Relaxed structures: V7Cr

In V7Cr, every V atom was replaced by Ti, Mn, Nb or Ta. Each began in the structure of V7Cr, and the atoms and the lattice relaxed within its symmetry.

V7Cr (I4/mmm), relaxed in PBEsol (our DFT code):
{"group": "I4/mmm", "cell": {"a": 4.151, "c": 11.775}, "sites": [["Cr", "2b", 0, 0, 0.5], ["V", "2a", 0, 0, 0], ["V", "4e", 0, 0, 0.2492], ["V", "8g", 0, 0.5, 0.1226]]}

V7Cr (I4/mmm), relaxed in optB86b-vdW (VASP):
{"group": "I4/mmm", "cell": {"a": 4.172, "c": 11.831}, "sites": [["Cr", "2b", 0, 0, 0.5], ["V", "2a", 0, 0, 0], ["V", "4e", 0, 0, 0.2491], ["V", "8g", 0, 0.5, 0.1225]]}

V7Cr (I4/mmm), relaxed in r2SCAN-L (VASP):
{"group": "I4/mmm", "cell": {"a": 4.194, "c": 11.909}, "sites": [["Cr", "2b", 0, 0, 0.5], ["V", "2a", 0, 0, 0], ["V", "4e", 0, 0, 0.2487], ["V", "8g", 0, 0.5, 0.1221]]}

V7Cr (I4/mmm), relaxed in r2SCAN+rVV10 (our DFT code):
{"group": "I4/mmm", "cell": {"a": 4.171, "c": 11.847}, "sites": [["Cr", "2b", 0, 0, 0.5], ["V", "2a", 0, 0, 0], ["V", "4e", 0, 0, 0.2487], ["V", "8g", 0, 0.5, 0.1222]]}

V7Cr (I4/mmm), relaxed in HSE06 (our DFT code):
{"group": "I4/mmm", "cell": {"a": 4.165, "c": 11.762}, "sites": [["Cr", "2b", 0, 0, 0.5], ["V", "2a", 0, 0, 0], ["V", "4e", 0, 0, 0.246], ["V", "8g", 0, 0.5, 0.1215]]}

V7Cr (I4/mmm), relaxed in HSE12s (our DFT code):
{"group": "I4/mmm", "cell": {"a": 4.134, "c": 11.879}, "sites": [["Cr", "2b", 0, 0, 0.5], ["V", "2a", 0, 0, 0], ["V", "4e", 0, 0, 0.2433], ["V", "8g", 0, 0.5, 0.1207]]}

Ti7Cr (I4/mmm), unstable to distortion according to a learned potential, relaxed in PBEsol (our DFT code):
{"group": "I4/mmm", "cell": {"a": 4.419, "c": 12.884}, "sites": [["Cr", "2b", 0, 0, 0.5], ["Ti", "2a", 0, 0, 0], ["Ti", "4e", 0, 0, 0.2489], ["Ti", "8g", 0, 0.5, 0.1131]]}

Ti7Cr (I4/mmm), unstable to distortion according to a learned potential, relaxed in r2SCAN+rVV10 (our DFT code):
{"group": "I4/mmm", "cell": {"a": 4.455, "c": 13.03}, "sites": [["Cr", "2b", 0, 0, 0.5], ["Ti", "2a", 0, 0, 0], ["Ti", "4e", 0, 0, 0.249], ["Ti", "8g", 0, 0.5, 0.1122]]}

Ti7Cr (I4/mmm), unstable to distortion according to a learned potential, relaxed in HSE06 (our DFT code):
{"group": "I4/mmm", "cell": {"a": 4.442, "c": 13.228}, "sites": [["Cr", "2b", 0, 0, 0.5], ["Ti", "2a", 0, 0, 0], ["Ti", "4e", 0, 0, 0.2468], ["Ti", "8g", 0, 0.5, 0.1095]]}

Ti7Cr (I4/mmm), unstable to distortion according to a learned potential, relaxed in HSE12s (our DFT code):
{"group": "I4/mmm", "cell": {"a": 4.446, "c": 13.288}, "sites": [["Cr", "2b", 0, 0, 0.5], ["Ti", "2a", 0, 0, 0], ["Ti", "4e", 0, 0, 0.2461], ["Ti", "8g", 0, 0.5, 0.1091]]}

Mn7Cr (I4/mmm), spin-polarized, unstable to distortion according to a learned potential, relaxed in PBEsol (our DFT code):
{"group": "I4/mmm", "cell": {"a": 3.923, "c": 11.034}, "sites": [["Cr", "2b", 0, 0, 0.5], ["Mn", "2a", 0, 0, 0], ["Mn", "4e", 0, 0, 0.2464], ["Mn", "8g", 0, 0.5, 0.1254]]}

Mn7Cr (I4/mmm), spin-polarized, unstable to distortion according to a learned potential, relaxed in r2SCAN+rVV10 (our DFT code) (doubtful):
{"group": "I4/mmm", "cell": {"a": 4.428, "c": 12.39}, "sites": [["Cr", "2b", 0, 0, 0.5], ["Mn", "2a", 0, 0, 0], ["Mn", "4e", 0, 0, 0.2503], ["Mn", "8g", 0, 0.5, 0.1258]]}

Nb7Cr (I4/mmm), relaxed in r2SCAN+rVV10 (our DFT code):
{"group": "I4/mmm", "cell": {"a": 4.579, "c": 12.994}, "sites": [["Cr", "2b", 0, 0, 0.5], ["Nb", "2a", 0, 0, 0], ["Nb", "4e", 0, 0, 0.2515], ["Nb", "8g", 0, 0.5, 0.1204]]}

Nb7Cr (I4/mmm), relaxed in HSE06 (our DFT code):
{"group": "I4/mmm", "cell": {"a": 4.562, "c": 13.069}, "sites": [["Cr", "2b", 0, 0, 0.5], ["Nb", "2a", 0, 0, 0], ["Nb", "4e", 0, 0, 0.249], ["Nb", "8g", 0, 0.5, 0.1195]]}

Nb7Cr (I4/mmm), relaxed in HSE12s (our DFT code):
{"group": "I4/mmm", "cell": {"a": 4.558, "c": 13.113}, "sites": [["Cr", "2b", 0, 0, 0.5], ["Nb", "2a", 0, 0, 0], ["Nb", "4e", 0, 0, 0.2469], ["Nb", "8g", 0, 0.5, 0.1192]]}

Ta7Cr (I4/mmm), relaxed in PBEsol (our DFT code):
{"group": "I4/mmm", "cell": {"a": 4.561, "c": 12.981}, "sites": [["Cr", "2b", 0, 0, 0.5], ["Ta", "2a", 0, 0, 0], ["Ta", "4e", 0, 0, 0.2501], ["Ta", "8g", 0, 0.5, 0.1201]]}

Ta7Cr (I4/mmm), relaxed in optB86b-vdW (VASP):
{"group": "I4/mmm", "cell": {"a": 4.585, "c": 13.053}, "sites": [["Cr", "2b", 0, 0, 0.5], ["Ta", "2a", 0, 0, 0], ["Ta", "4e", 0, 0, 0.25], ["Ta", "8g", 0, 0.5, 0.12]]}

Ta7Cr (I4/mmm), relaxed in r2SCAN-L (VASP):
{"group": "I4/mmm", "cell": {"a": 4.605, "c": 13.137}, "sites": [["Cr", "2b", 0, 0, 0.5], ["Ta", "2a", 0, 0, 0], ["Ta", "4e", 0, 0, 0.2492], ["Ta", "8g", 0, 0.5, 0.1196]]}

Ta7Cr (I4/mmm), relaxed in r2SCAN+rVV10 (our DFT code):
{"group": "I4/mmm", "cell": {"a": 4.578, "c": 13.045}, "sites": [["Cr", "2b", 0, 0, 0.5], ["Ta", "2a", 0, 0, 0], ["Ta", "4e", 0, 0, 0.2495], ["Ta", "8g", 0, 0.5, 0.1196]]}

Ta7Cr (I4/mmm), relaxed in HSE06 (our DFT code):
{"group": "I4/mmm", "cell": {"a": 4.584, "c": 13.165}, "sites": [["Cr", "2b", 0, 0, 0.5], ["Ta", "2a", 0, 0, 0], ["Ta", "4e", 0, 0, 0.2478], ["Ta", "8g", 0, 0.5, 0.1181]]}

Ta7Cr (I4/mmm), relaxed in HSE12s (our DFT code):
{"group": "I4/mmm", "cell": {"a": 4.579, "c": 13.222}, "sites": [["Cr", "2b", 0, 0, 0.5], ["Ta", "2a", 0, 0, 0], ["Ta", "4e", 0, 0, 0.247], ["Ta", "8g", 0, 0.5, 0.1174]]}

Ta7Cr (I4/mmm), held on the lattice of V7Cr, relaxed in r2SCAN (our DFT code):
{"group": "I4/mmm", "cell": {"a": 4.181, "c": 11.875}, "sites": [["Cr", "2b", 0, 0, 0.5], ["Ta", "2a", 0, 0, 0], ["Ta", "4e", 0, 0, 0.2526], ["Ta", "8g", 0, 0.5, 0.1207]]}

Ta7Cr (I4/mmm), held on the lattice of V7Cr, relaxed in PBEsol (our DFT code):
{"group": "I4/mmm", "cell": {"a": 4.151, "c": 11.775}, "sites": [["Cr", "2b", 0, 0, 0.5], ["Ta", "2a", 0, 0, 0], ["Ta", "4e", 0, 0, 0.2528], ["Ta", "8g", 0, 0.5, 0.1209]]}

Ta7Cr (I4/mmm), held on the lattice of V7Cr, relaxed in r2SCAN+rVV10 (our DFT code):
{"group": "I4/mmm", "cell": {"a": 4.171, "c": 11.848}, "sites": [["Cr", "2b", 0, 0, 0.5], ["Ta", "2a", 0, 0, 0], ["Ta", "4e", 0, 0, 0.2527], ["Ta", "8g", 0, 0.5, 0.1207]]}

Ta7Cr (I4/mmm), held on the lattice of V7Cr, relaxed in HSE06 (our DFT code):
{"group": "I4/mmm", "cell": {"a": 4.164, "c": 11.764}, "sites": [["Cr", "2b", 0, 0, 0.5], ["Ta", "2a", 0, 0, 0], ["Ta", "4e", 0, 0, 0.2526], ["Ta", "8g", 0, 0.5, 0.1203]]}

Ta7Cr (I4/mmm), held on the lattice of V7Cr, relaxed in HSE12s (our DFT code):
{"group": "I4/mmm", "cell": {"a": 4.134, "c": 11.879}, "sites": [["Cr", "2b", 0, 0, 0.5], ["Ta", "2a", 0, 0, 0], ["Ta", "4e", 0, 0, 0.252], ["Ta", "8g", 0, 0.5, 0.1199]]}
